Relaxed structures: TaCrAlC

Films of TaCrAlC with (10-10) faces were cut to different thicknesses. Each has the bulk's composition, and bare surfaces. Indices refer to the conventional cell of the ordered crystal (P63mc). The in-plane lattice was held at the bulk's, and all atoms relaxed.

TaCrAlC (P63mc), relaxed in r2SCAN:
{"group": "P6_3mc", "cell": {"a": 2.979, "c": 13.202}, "sites": [["Al", "2b", "1/3", "2/3", 0.6736], ["C", "2a", 0, 0, 0.4002], ["Cr", "2b", "1/3", "2/3", 0.3271], ["Ta", "2b", "1/3", "2/3", 0.0004]]}

The (10-10) surface of TaCrAlC (P63mc), 5.1 Å film, spin-polarized, relaxed in r2SCAN:
16
Lattice="2.9788 0 0 0 13.2017 0 0 0 17.2877" pbc="T T F"
Al 0 11.248 5.652
Cr 0 3.017 7.143
Ta 0 5.834 7.169
C 1.489 1.728 7.339
C 1.489 7.317 7.375
Ta 0 0.211 7.708
Cr 0 8.537 7.849
Al 1.489 10.919 7.874
Cr 1.489 1.936 9.439
Al 0 4.318 9.414
Ta 1.489 6.812 9.579
C 0 0.716 9.913
C 0 8.329 9.949
Cr 1.489 9.618 10.145
Ta 1.489 12.435 10.119
Al 1.489 4.647 11.635

The (10-10) surface of TaCrAlC (P63mc), 5.1 Å film, spin-polarized, relaxed in PBEsol:
16
Lattice="2.9705 0 0 0 13.1334 0 0 0 17.2877" pbc="T T F"
Al 0 11.362 5.518
C 1.485 1.779 7.331
Ta 0 5.717 7.28
Cr 0 3.018 7.361
C 1.485 7.22 7.444
Ta 0 0.249 7.629
Al 1.485 10.797 7.744
Cr 0 8.415 7.911
Cr 1.485 1.849 9.377
Al 0 4.23 9.543
Ta 1.485 6.816 9.659
C 0 0.653 9.844
Cr 1.485 9.584 9.926
C 0 8.346 9.957
Ta 1.485 12.284 10.008
Al 1.485 4.795 11.769

The (10-10) surface of TaCrAlC (P63mc), 7.7 Å film, spin-polarized, relaxed in r2SCAN:
24
Lattice="2.9788 0 0 0 13.2017 0 0 0 19.8603" pbc="T T F"
Al 0 10.923 6.481
Cr 0 2.814 6.702
Ta 0 6.117 6.696
C 1.489 1.579 7.207
C 1.489 7.54 7.207
Ta 0 0.181 7.942
Cr 0 8.64 7.95
Al 0 4.352 8.709
Al 1.489 10.999 8.768
Cr 1.489 2.288 9.134
Ta 1.489 6.578 9.246
C 0 1.302 9.886
C 0 7.903 9.974
Ta 1.489 13.179 10.614
Cr 1.489 8.889 10.726
Al 1.489 4.398 11.092
Al 0 10.953 11.151
Cr 0 2.039 11.91
Ta 0 6.782 11.919
C 1.489 0.939 12.653
C 1.489 8.18 12.654
Cr 0 9.415 13.158
Ta 0 12.718 13.164
Al 0 4.322 13.379

The (10-10) surface of TaCrAlC (P63mc), 7.7 Å film, spin-polarized, relaxed in PBEsol:
24
Lattice="2.9705 0 0 0 13.1334 0 0 0 19.8603" pbc="T T F"
Al 0 10.713 6.604
Ta 0 6.346 6.729
Cr 0 2.658 6.778
C 1.485 1.479 7.139
C 1.485 7.675 7.362
Ta 0 0.141 7.925
Cr 0 8.635 8.241
Al 0 4.354 8.518
Al 1.485 10.845 8.899
Cr 1.485 2.312 9.076
Ta 1.485 6.55 9.293
C 0 1.278 9.781
C 0 7.845 10.08
Ta 1.485 13.117 10.568
Cr 1.485 8.878 10.784
Al 1.485 4.278 10.961
Al 0 10.921 11.342
Cr 0 2.068 11.62
Ta 0 6.707 11.935
C 1.485 1.109 12.498
C 1.485 8.046 12.722
Cr 0 9.224 13.083
Ta 0 12.912 13.131
Al 0 4.146 13.256

The (10-10) surface of TaCrAlC (P63mc), 10.3 Å film, spin-polarized, relaxed in r2SCAN:
32
Lattice="2.9788 0 0 0 13.2017 0 0 0 22.4329" pbc="T T F"
Cr 0 2.647 6.601
Ta 0 6.308 6.59
Al 0 10.899 6.609
C 1.489 1.462 7.167
C 1.489 7.68 7.165
Ta 0 0.121 7.989
Cr 0 8.693 8.005
Al 0 4.364 8.489
Al 1.489 10.978 8.952
Cr 1.489 2.295 9.062
Ta 1.489 6.571 9.136
C 0 1.29 9.837
C 0 7.912 9.924
Ta 1.489 13.192 10.694
Cr 1.489 8.849 10.795
Al 1.489 4.356 10.911
Al 0 10.956 11.522
Cr 0 2.248 11.638
Ta 0 6.591 11.739
C 1.489 1.311 12.509
C 1.489 7.891 12.596
Ta 0 13.172 13.297
Cr 0 8.896 13.371
Al 0 4.378 13.481
Al 1.489 10.965 13.944
Cr 1.489 2.093 14.427
Ta 1.489 6.722 14.444
C 0 1.079 15.268
C 0 8.063 15.265
Al 1.489 4.298 15.824
Cr 1.489 9.248 15.832
Ta 1.489 12.909 15.843

The (10-10) surface of TaCrAlC (P63mc), 10.3 Å film, spin-polarized, relaxed in PBEsol:
32
Lattice="2.9705 0 0 0 13.1334 0 0 0 22.4329" pbc="T T F"
Cr 0 2.54 6.74
Ta 0 6.46 6.655
Al 0 10.743 6.656
C 1.485 1.395 7.181
C 1.485 7.778 7.299
Ta 0 0.094 8.02
Cr 0 8.675 8.229
Al 0 4.355 8.385
Al 1.485 10.835 9.013
Cr 1.485 2.304 9.087
Ta 1.485 6.569 9.185
C 0 1.282 9.822
C 0 7.856 10.029
Ta 1.485 13.125 10.671
Al 1.485 4.291 10.85
Cr 1.485 8.815 10.885
Cr 0 2.248 11.548
Al 0 10.858 11.583
Ta 0 6.558 11.762
C 1.485 1.289 12.404
C 1.485 7.849 12.611
Ta 0 0.002 13.248
Cr 0 8.87 13.346
Al 0 4.268 13.42
Al 1.485 10.921 14.048
Cr 1.485 2.108 14.204
Ta 1.485 6.661 14.413
C 0 1.211 15.133
C 0 7.961 15.252
Cr 1.485 9.107 15.693
Al 1.485 4.176 15.777
Ta 1.485 13.027 15.778

The (10-10) surface of TaCrAlC (P63mc), 12.9 Å film, spin-polarized, relaxed in r2SCAN:
40
Lattice="2.9788 0 0 0 13.2017 0 0 0 25.0055" pbc="T T F"
Ta 0 6.311 6.549
Cr 0 2.632 6.581
Al 0 10.903 6.59
C 1.489 7.688 7.118
C 1.489 1.453 7.151
Ta 0 0.113 7.972
Cr 0 8.7 7.96
Al 0 4.365 8.445
Al 1.489 10.977 8.941
Cr 1.489 2.28 9.048
Ta 1.489 6.588 9.091
C 0 1.268 9.817
C 0 7.943 9.873
Ta 1.489 13.178 10.697
Cr 1.489 8.864 10.768
Al 1.489 4.359 10.852
Cr 0 2.257 11.598
Al 0 10.955 11.609
Ta 0 6.588 11.668
C 1.489 1.301 12.461
C 1.489 7.902 12.544
Ta 0 13.189 13.337
Al 0 4.354 13.396
Cr 0 8.858 13.408
Cr 1.489 2.264 14.237
Al 1.489 10.959 14.153
Ta 1.489 6.577 14.309
C 0 1.342 15.132
C 0 7.869 15.189
Ta 1.489 13.188 15.914
Cr 1.489 8.881 15.958
Al 1.489 4.377 16.064
Al 0 10.966 16.56
Cr 0 2.099 17.045
Ta 0 6.714 17.034
C 1.489 1.087 17.887
C 1.489 8.054 17.855
Al 0 4.302 18.416
Cr 0 9.233 18.424
Ta 0 12.912 18.456

The (10-10) surface of TaCrAlC (P63mc), 12.9 Å film, spin-polarized, relaxed in PBEsol:
40
Lattice="2.9705 0 0 0 13.1334 0 0 0 25.0055" pbc="T T F"
Ta 0 6.456 6.637
Al 0 10.772 6.636
Cr 0 2.519 6.752
C 1.485 1.382 7.204
C 1.485 7.788 7.259
Ta 0 0.088 8.049
Cr 0 8.686 8.185
Al 0 4.35 8.377
Al 1.485 10.845 9.008
Cr 1.485 2.29 9.11
Ta 1.485 6.585 9.155
C 0 1.271 9.856
C 0 7.895 9.986
Ta 1.485 13.117 10.714
Al 1.485 4.29 10.836
Cr 1.485 8.831 10.868
Cr 0 2.247 11.586
Al 0 10.844 11.643
Ta 0 6.566 11.699
C 1.485 1.287 12.434
C 1.485 7.853 12.572
Ta 0 0 13.306
Al 0 4.277 13.362
Cr 0 8.814 13.42
Cr 1.485 2.265 14.138
Al 1.485 10.857 14.17
Ta 1.485 6.551 14.292
C 0 1.328 15.02
C 0 7.837 15.149
Ta 1.485 0.019 15.85
Cr 1.485 8.857 15.896
Al 1.485 4.278 15.998
Al 0 10.917 16.629
Cr 0 2.119 16.82
Ta 0 6.655 16.956
C 1.485 1.221 17.746
C 1.485 7.949 17.802
Cr 0 9.086 18.253
Al 0 4.205 18.369
Ta 0 13.023 18.369
